Relaxed structures: Mo2GaC

In Mo2GaC, one Ga atom in 8 was replaced by Li or As. All runs used one cell of 32 atoms, in which the atoms and the lattice relaxed.

Mo2GaC (P63/mmc), relaxed in r2SCAN:
{"group": "P6_3/mmc", "cell": {"a": 3.067, "c": 13.03}, "sites": [["C", "2a", 0, 0, 0], ["Ga", "2d", "1/3", "2/3", 0.75], ["Mo", "4f", "1/3", "2/3", 0.0885]]}

Mo2GaC (P63/mmc), relaxed in PBEsol:
{"group": "P6_3/mmc", "cell": {"a": 3.044, "c": 13.006}, "sites": [["C", "2a", 0, 0, 0], ["Ga", "2d", "1/3", "2/3", 0.75], ["Mo", "4f", "1/3", "2/3", 0.0884]]}

Mo2GaC (P63/mmc), relaxed in r2SCAN+rVV10:
{"group": "P6_3/mmc", "cell": {"a": 3.059, "c": 13.002}, "sites": [["C", "2a", 0, 0, 0], ["Ga", "2c", "1/3", "2/3", 0.25], ["Mo", "4f", "1/3", "2/3", 0.5888]]}

Mo2GaC (P63/mmc), relaxed in HSE06:
{"group": "P6_3/mmc", "cell": {"a": 3.05, "c": 13.017}, "sites": [["C", "2a", 0, 0, 0], ["Ga", "2d", "1/3", "2/3", 0.75], ["Mo", "4f", "1/3", "2/3", 0.0874]]}

Li substituting for Ga in Mo2GaC (P63/mmc), 1 in 8, relaxed in r2SCAN:
{"group": "P-6m2", "cell": {"a": 6.086, "c": 13.175}, "sites": [["C", "2h", "1/3", "2/3", 0.2527], ["C", "6n", 0.3354, 0.1677, 0.2501], ["Ga", "1f", "2/3", "1/3", 0.5], ["Ga", "3j", 0.0065, 0.5033, 0], ["Ga", "3k", 0.1652, 0.3305, 0.5], ["Li", "1a", 0, 0, 0], ["Mo", "2g", 0, 0, 0.3384], ["Mo", "2i", "2/3", "1/3", 0.1593], ["Mo", "6n", 0.1696, 0.3393, 0.1643], ["Mo", "6n", 0.5011, 0.0021, 0.3415]]}

Li substituting for Ga in Mo2GaC (P63/mmc), 1 in 8, relaxed in PBEsol:
{"group": "P-6m2", "cell": {"a": 6.044, "c": 13.138}, "sites": [["C", "2h", "1/3", "2/3", 0.2522], ["C", "6n", 0.3352, 0.1676, 0.25], ["Ga", "1f", "2/3", "1/3", 0.5], ["Ga", "3j", 0.0052, 0.5026, 0], ["Ga", "3k", 0.1656, 0.3312, 0.5], ["Li", "1a", 0, 0, 0], ["Mo", "2g", 0, 0, 0.3383], ["Mo", "2i", "2/3", "1/3", 0.1597], ["Mo", "6n", 0.1693, 0.3387, 0.1639], ["Mo", "6n", 0.5008, 0.0017, 0.3411]]}

Li substituting for Ga in Mo2GaC (P63/mmc), 1 in 8, relaxed in r2SCAN+rVV10:
{"group": "P-6m2", "cell": {"a": 6.066, "c": 13.159}, "sites": [["C", "2h", "1/3", "2/3", 0.2524], ["C", "6n", 0.3354, 0.1677, 0.2501], ["Ga", "1f", "2/3", "1/3", 0.5], ["Ga", "3j", 0.0061, 0.503, 0], ["Ga", "3k", 0.1653, 0.3306, 0.5], ["Li", "1a", 0, 0, 0], ["Mo", "2g", 0, 0, 0.3388], ["Mo", "2i", "2/3", "1/3", 0.159], ["Mo", "6n", 0.1694, 0.3389, 0.1637], ["Mo", "6n", 0.5009, 0.0018, 0.3418]]}

Li substituting for Ga in Mo2GaC (P63/mmc), 1 in 8, relaxed in HSE06:
{"group": "P-6m2", "cell": {"a": 6.052, "c": 13.148}, "sites": [["C", "2h", "1/3", "2/3", 0.2522], ["C", "6n", 0.3345, 0.1673, 0.2503], ["Ga", "1f", "2/3", "1/3", 0.5], ["Ga", "3j", 0.0036, 0.5018, 0], ["Ga", "3k", 0.1657, 0.3314, 0.5], ["Li", "1a", 0, 0, 0], ["Mo", "2g", 0, 0, 0.3381], ["Mo", "2i", "2/3", "1/3", 0.1612], ["Mo", "6n", 0.1694, 0.3387, 0.1649], ["Mo", "6n", 0.5009, 0.0018, 0.3405]]}

As substituting for Ga in Mo2GaC (P63/mmc), 1 in 8, relaxed in r2SCAN:
{"group": "P-6m2", "cell": {"a": 6.179, "c": 12.841}, "sites": [["As", "1a", 0, 0, 0], ["C", "2h", "1/3", "2/3", 0.2406], ["C", "6n", 0.3338, 0.1669, 0.251], ["Ga", "1f", "2/3", "1/3", 0.5], ["Ga", "3j", 0.503, 0.006, 0], ["Ga", "3k", 0.1705, 0.3409, 0.5], ["Mo", "2g", 0, 0, 0.3414], ["Mo", "2i", "2/3", "1/3", 0.1618], ["Mo", "6n", 0.008, 0.504, 0.3352], ["Mo", "6n", 0.1604, 0.3208, 0.1578]]}

As substituting for Ga in Mo2GaC (P63/mmc), 1 in 8, relaxed in PBEsol:
{"group": "P-6m2", "cell": {"a": 6.125, "c": 12.844}, "sites": [["As", "1a", 0, 0, 0], ["C", "2h", "1/3", "2/3", 0.2419], ["C", "6n", 0.3338, 0.1669, 0.2507], ["Ga", "1f", "2/3", "1/3", 0.5], ["Ga", "3j", 0.5027, 0.0055, 0], ["Ga", "3k", 0.1692, 0.3385, 0.5], ["Mo", "2g", 0, 0, 0.3403], ["Mo", "2i", "2/3", "1/3", 0.1619], ["Mo", "6n", 0.0069, 0.5034, 0.3358], ["Mo", "6n", 0.1612, 0.3223, 0.1582]]}

As substituting for Ga in Mo2GaC (P63/mmc), 1 in 8, relaxed in r2SCAN+rVV10:
{"group": "P-6m2", "cell": {"a": 6.16, "c": 12.824}, "sites": [["As", "1a", 0, 0, 0], ["C", "2h", "1/3", "2/3", 0.2407], ["C", "6n", 0.3337, 0.1669, 0.2511], ["Ga", "1f", "2/3", "1/3", 0.5], ["Ga", "3j", 0.5028, 0.0056, 0], ["Ga", "3k", 0.1704, 0.3408, 0.5], ["Mo", "2g", 0, 0, 0.3418], ["Mo", "2i", "2/3", "1/3", 0.1615], ["Mo", "6n", 0.0079, 0.5039, 0.3356], ["Mo", "6n", 0.1604, 0.3209, 0.1575]]}

As substituting for Ga in Mo2GaC (P63/mmc), 1 in 8, relaxed in HSE06:
{"group": "P-6m2", "cell": {"a": 6.139, "c": 12.828}, "sites": [["As", "1a", 0, 0, 0], ["C", "2h", "1/3", "2/3", 0.2397], ["C", "6n", 0.3343, 0.1671, 0.2509], ["Ga", "1f", "2/3", "1/3", 0.5], ["Ga", "3j", 0.5024, 0.0048, 0], ["Ga", "3k", 0.1704, 0.3409, 0.5], ["Mo", "2g", 0, 0, 0.3402], ["Mo", "2i", "2/3", "1/3", 0.1621], ["Mo", "6n", 0.0087, 0.5044, 0.3339], ["Mo", "6n", 0.1599, 0.3198, 0.1583]]}
